Relaxed structures: TiCo2Al

In TiCo2Al, every Co atom was replaced by Ru, Rh or Ir. Each began in the structure of TiCo2Al, and the atoms and the lattice relaxed within its symmetry.

TiCo2Al (Fm-3m), spin-polarized, relaxed in r2SCAN (our DFT code):
{"group": "Fm-3m", "cell": {"a": 5.799}, "sites": [["Al", "4b", 0, 0, 0.5], ["Co", "8c", 0.25, 0.25, 0.25], ["Ti", "4a", 0, 0, 0]]}

TiCo2Al (Fm-3m), spin-polarized, relaxed in rVV10 (our DFT code):
{"group": "Fm-3m", "cell": {"a": 5.849}, "sites": [["Al", "4b", 0, 0, 0.5], ["Co", "8c", 0.25, 0.25, 0.25], ["Ti", "4a", 0, 0, 0]]}

TiCo2Al (Fm-3m), spin-polarized, relaxed in TM (VASP):
{"group": "Fm-3m", "cell": {"a": 5.779}, "sites": [["Al", "4b", 0, 0, 0.5], ["Co", "8c", 0.25, 0.25, 0.25], ["Ti", "4a", 0, 0, 0]]}

TiCo2Al (Fm-3m), spin-polarized, relaxed in LAK (VASP) (doubtful):
{"group": "Fm-3m", "cell": {"a": 5.888}, "sites": [["Al", "4b", 0, 0, 0.5], ["Co", "8c", 0.25, 0.25, 0.25], ["Ti", "4a", 0, 0, 0]]}

TiCo2Al (Fm-3m), spin-polarized, relaxed in HSE06 (VASP) (doubtful):
{"group": "Fm-3m", "cell": {"a": 5.831}, "sites": [["Al", "4b", 0, 0, 0.5], ["Co", "8c", 0.25, 0.25, 0.25], ["Ti", "4a", 0, 0, 0]]}

TiCo2Al (Fm-3m), spin-polarized, relaxed in LDA (SIESTA) (doubtful):
{"group": "Fm-3m", "cell": {"a": 5.704}, "sites": [["Al", "4b", 0, 0, 0.5], ["Co", "8c", 0.25, 0.25, 0.25], ["Ti", "4a", 0, 0, 0]]}

TiRu2Al (Fm-3m), relaxed in r2SCAN (our DFT code):
{"group": "Fm-3m", "cell": {"a": 6.053}, "sites": [["Al", "4b", 0, 0, 0.5], ["Ru", "8c", 0.25, 0.25, 0.25], ["Ti", "4a", 0, 0, 0]]}

TiRu2Al (Fm-3m), relaxed in rVV10 (our DFT code):
{"group": "Fm-3m", "cell": {"a": 6.121}, "sites": [["Al", "4b", 0, 0, 0.5], ["Ru", "8c", 0.25, 0.25, 0.25], ["Ti", "4a", 0, 0, 0]]}

TiRu2Al (Fm-3m), relaxed in TM (VASP):
{"group": "Fm-3m", "cell": {"a": 6.046}, "sites": [["Al", "4b", 0, 0, 0.5], ["Ru", "8c", 0.25, 0.25, 0.25], ["Ti", "4a", 0, 0, 0]]}

TiRu2Al (Fm-3m), relaxed in LAK (VASP):
{"group": "Fm-3m", "cell": {"a": 6.123}, "sites": [["Al", "4b", 0, 0, 0.5], ["Ru", "8c", 0.25, 0.25, 0.25], ["Ti", "4a", 0, 0, 0]]}

TiRu2Al (Fm-3m), relaxed in HSE06 (VASP):
{"group": "Fm-3m", "cell": {"a": 6.025}, "sites": [["Al", "4b", 0, 0, 0.5], ["Ru", "8c", 0.25, 0.25, 0.25], ["Ti", "4a", 0, 0, 0]]}

TiRh2Al (Fm-3m), unstable to distortion according to a learned potential, relaxed in r2SCAN (our DFT code):
{"group": "Fm-3m", "cell": {"a": 6.077}, "sites": [["Al", "4b", 0, 0, 0.5], ["Rh", "8c", 0.25, 0.25, 0.25], ["Ti", "4a", 0, 0, 0]]}

TiRh2Al (Fm-3m), unstable to distortion according to a learned potential, relaxed in PBEsol (VASP):
{"group": "Fm-3m", "cell": {"a": 6.049}, "sites": [["Al", "4b", 0, 0, 0.5], ["Rh", "8c", 0.25, 0.25, 0.25], ["Ti", "4a", 0, 0, 0]]}

TiRh2Al (Fm-3m), unstable to distortion according to a learned potential, relaxed in rVV10 (our DFT code):
{"group": "Fm-3m", "cell": {"a": 6.15}, "sites": [["Al", "4b", 0, 0, 0.5], ["Rh", "8c", 0.25, 0.25, 0.25], ["Ti", "4a", 0, 0, 0]]}

TiRh2Al (Fm-3m), unstable to distortion according to a learned potential, relaxed in TM (VASP):
{"group": "Fm-3m", "cell": {"a": 6.072}, "sites": [["Al", "4b", 0, 0, 0.5], ["Rh", "8c", 0.25, 0.25, 0.25], ["Ti", "4a", 0, 0, 0]]}

TiRh2Al (Fm-3m), unstable to distortion according to a learned potential, relaxed in LAK (VASP):
{"group": "Fm-3m", "cell": {"a": 6.147}, "sites": [["Al", "4b", 0, 0, 0.5], ["Rh", "8c", 0.25, 0.25, 0.25], ["Ti", "4a", 0, 0, 0]]}

TiRh2Al (Fm-3m), unstable to distortion according to a learned potential, relaxed in HSE06 (VASP):
{"group": "Fm-3m", "cell": {"a": 6.054}, "sites": [["Al", "4b", 0, 0, 0.5], ["Rh", "8c", 0.25, 0.25, 0.25], ["Ti", "4a", 0, 0, 0]]}

TiIr2Al (Fm-3m), unstable to distortion according to a learned potential, relaxed in r2SCAN (our DFT code):
{"group": "Fm-3m", "cell": {"a": 6.114}, "sites": [["Al", "4b", 0, 0, 0.5], ["Ir", "8c", 0.25, 0.25, 0.25], ["Ti", "4a", 0, 0, 0]]}

TiIr2Al (Fm-3m), unstable to distortion according to a learned potential, relaxed in rVV10 (our DFT code):
{"group": "Fm-3m", "cell": {"a": 6.189}, "sites": [["Al", "4b", 0, 0, 0.5], ["Ir", "8c", 0.25, 0.25, 0.25], ["Ti", "4a", 0, 0, 0]]}

TiIr2Al (Fm-3m), unstable to distortion according to a learned potential, relaxed in TM (VASP):
{"group": "Fm-3m", "cell": {"a": 6.098}, "sites": [["Al", "4b", 0, 0, 0.5], ["Ir", "8c", 0.25, 0.25, 0.25], ["Ti", "4a", 0, 0, 0]]}

TiIr2Al (Fm-3m), unstable to distortion according to a learned potential, relaxed in LAK (VASP):
{"group": "Fm-3m", "cell": {"a": 6.154}, "sites": [["Al", "4b", 0, 0, 0.5], ["Ir", "8c", 0.25, 0.25, 0.25], ["Ti", "4a", 0, 0, 0]]}

TiIr2Al (Fm-3m), unstable to distortion according to a learned potential, relaxed in HSE06 (VASP):
{"group": "Fm-3m", "cell": {"a": 6.099}, "sites": [["Al", "4b", 0, 0, 0.5], ["Ir", "8c", 0.25, 0.25, 0.25], ["Ti", "4a", 0, 0, 0]]}

TiRh2Al (Fm-3m), held on the lattice of TiCo2Al, relaxed in r2SCAN (our DFT code):
{"group": "Fm-3m", "cell": {"a": 5.799}, "sites": [["Al", "4b", 0, 0, 0.5], ["Rh", "8c", 0.25, 0.25, 0.25], ["Ti", "4a", 0, 0, 0]]}

TiRh2Al (Fm-3m), held on the lattice of TiCo2Al, relaxed in PBEsol (VASP):
{"group": "Fm-3m", "cell": {"a": 5.758}, "sites": [["Al", "4b", 0, 0, 0.5], ["Rh", "8c", 0.25, 0.25, 0.25], ["Ti", "4a", 0, 0, 0]]}

TiRh2Al (Fm-3m), held on the lattice of TiCo2Al, relaxed in rVV10 (our DFT code):
{"group": "Fm-3m", "cell": {"a": 5.849}, "sites": [["Al", "4b", 0, 0, 0.5], ["Rh", "8c", 0.25, 0.25, 0.25], ["Ti", "4a", 0, 0, 0]]}

TiRh2Al (Fm-3m), held on the lattice of TiCo2Al, relaxed in TM (VASP):
{"group": "Fm-3m", "cell": {"a": 5.779}, "sites": [["Al", "4b", 0, 0, 0.5], ["Rh", "8c", 0.25, 0.25, 0.25], ["Ti", "4a", 0, 0, 0]]}

TiRh2Al (Fm-3m), held on the lattice of TiCo2Al, relaxed in LAK (VASP):
{"group": "Fm-3m", "cell": {"a": 5.888}, "sites": [["Al", "4b", 0, 0, 0.5], ["Rh", "8c", 0.25, 0.25, 0.25], ["Ti", "4a", 0, 0, 0]]}

TiRh2Al (Fm-3m), held on the lattice of TiCo2Al, relaxed in HSE06 (VASP):
{"group": "Fm-3m", "cell": {"a": 5.831}, "sites": [["Al", "4b", 0, 0, 0.5], ["Rh", "8c", 0.25, 0.25, 0.25], ["Ti", "4a", 0, 0, 0]]}

TiRh2Al (Fm-3m), held on the lattice of TiCo2Al, relaxed in LDA (SIESTA):
{"group": "Fm-3m", "cell": {"a": 5.705}, "sites": [["Al", "4b", 0, 0, 0.5], ["Rh", "8c", 0.25, 0.25, 0.25], ["Ti", "4a", 0, 0, 0]]}
